Relaxed structures: Ti4WMn5

Films of Ti4WMn5 were cut with (110) or (101) faces. Each has the bulk's composition, and bare surfaces. Indices refer to the conventional cell of the ordered crystal (P4/mmm). On the cubic axes of the simpler crystal in which Ti and W aren't told apart, (110) is of the type {110} and (101) is of the type {510}. The in-plane lattice was held at the bulk's, and all atoms relaxed.

The (110) surface of Ti4WMn5 (P4/mmm), 8.3 Å film, spin-polarized, relaxed in PBEsol:
40
Lattice="14.7558 0 0 0 4.1649 0 0 0 19.2488" pbc="T T F"
Ti 2.904 2.082 6.445
Ti 11.851 2.082 6.445
W 0 2.082 6.518
Ti 5.877 2.082 6.519
Ti 8.879 2.082 6.519
Mn 1.416 0 6.615
Mn 4.416 0 6.602
Mn 7.378 0 6.625
Mn 10.34 0 6.602
Mn 13.34 0 6.615
Mn 4.404 2.082 8.532
Mn 7.378 2.082 8.527
Mn 10.352 2.082 8.532
W 0 0 8.583
Ti 2.971 0 8.585
Ti 5.893 0 8.614
Ti 8.863 0 8.614
Ti 11.785 0 8.585
Mn 1.447 2.082 8.561
Mn 13.309 2.082 8.561
Ti 5.893 2.082 10.634
Ti 8.863 2.082 10.634
Mn 1.447 0 10.688
Mn 4.404 0 10.717
Mn 7.378 0 10.722
Mn 10.352 0 10.717
Mn 13.309 0 10.688
W 0 2.082 10.666
Ti 2.971 2.082 10.664
Ti 11.785 2.082 10.664
Mn 1.416 2.082 12.634
Mn 4.416 2.082 12.647
Mn 7.378 2.082 12.624
Mn 10.34 2.082 12.647
Mn 13.34 2.082 12.634
W 0 0 12.73
Ti 5.877 0 12.73
Ti 8.879 0 12.73
Ti 2.904 0 12.804
Ti 11.851 0 12.804

The (101) surface of Ti4WMn5 (P4/mmm), 11.6 Å film, spin-polarized, relaxed in PBEsol:
40
Lattice="15.0468 0 0 0 2.945 0 0 0 23.987" pbc="T T F"
Mn 1.16 1.473 6.527
Ti 8.444 0 6.631
Mn 4.17 1.473 6.988
Ti 11.456 0 7.18
W 14.46 0 7.679
Mn 6.963 1.473 7.701
Mn 9.83 1.473 8.184
Ti 2.362 0 8.252
Ti 5.281 0 8.842
Mn 12.718 1.473 8.779
Mn 0.528 1.473 9.36
Ti 8.142 0 9.474
Mn 3.484 1.473 9.914
Ti 10.965 0 10.001
W 13.879 0 10.553
Mn 6.398 1.473 10.563
Ti 1.778 0 11.117
Mn 9.296 1.473 11.165
Ti 4.637 0 11.673
Mn 12.186 1.473 11.727
Ti 7.526 0 12.314
Mn 15.023 1.473 12.26
Mn 2.866 1.473 12.822
Ti 10.384 0 12.87
W 13.33 0 13.434
Mn 5.764 1.473 13.424
Ti 1.198 0 13.986
Mn 8.678 1.473 14.073
Ti 4.02 0 14.513
Mn 11.634 1.473 14.627
Ti 6.882 0 15.145
Mn 14.491 1.473 15.208
Ti 9.8 0 15.735
Mn 2.332 1.473 15.804
W 12.749 0 16.308
Mn 5.2 1.473 16.286
Ti 0.706 0 16.807
Mn 7.992 1.473 16.999
Ti 3.718 0 17.356
Mn 11.003 1.473 17.46
